Cu2FI (Pmc21)

Cu2FI was modelled from Cu2ClI (Pmc21; itself made from CuCl by substitution) by replacing Cl by F.

PBE: plane-wave DFT (GPAW), gave the structure
HSEsol: hybrid DFT (VASP), at the PBE geometry
MS2: meta-GGA DFT (VASP), at the PBE geometry

Computing times, on virtual CPUs of a shared server
Method | k-points | One run
PBE (GPAW) | 6×4×4 | 3.3 min on 2 CPUs
MS2 (VASP) | 6×4×4 | not given
HSEsol (VASP) | 4×2×2 | not given
One run is the wall time to compute the 8-atom cell from scratch, at fixed geometry with those k-points, plus any analysis of its bands, orbitals and charges, which differs between methods.

An atom moved by 2.0 Å as the cell relaxed, so its bonds may not be those that it was built with. A machine-learned potential finds that this structure, once disturbed, distorts and gains at least 26 meV per atom. Spin-orbit coupling is left out of the properties listed below, though the crystal holds I. The formation energy's elemental references include the I2 molecule.

data_Cu2FI
_symmetry_space_group_name_H-M 'Pmc21'
_symmetry_Int_Tables_number 26
_cell_length_a 4.067
_cell_length_b 7.26
_cell_length_c 6.085
_cell_angle_alpha 90
_cell_angle_beta 90
_cell_angle_gamma 90
loop_
_atom_site_label
_atom_site_fract_x
_atom_site_fract_y
_atom_site_fract_z
F1 0.5 0.1562 0.0047
Cu1 0.5 0.1793 0.6826
Cu2 0 0.0463 0.1187
I1 0 0.2798 0.444

At 0 K, PBE finds a vibration that is very soft or unstable.

Property | Method and value
Band gap (eV) | PBE gives 1.13, HSEsol gives 2.43, MS2 gives 1.29
Formation energy (eV/atom) | PBE gives −0.575
Volume per atom (Å³) | PBE gives 22.46
Highest TO phonon at Γ (cm⁻¹) | PBE gives 369

In PBE the gap is nearly direct; the valence edge is mainly Cu d; the conduction edge is mainly Cu d and Cu s. The machine-learned potential SevenNet-l3i5 has no result, as it relaxes the crystal to another structure.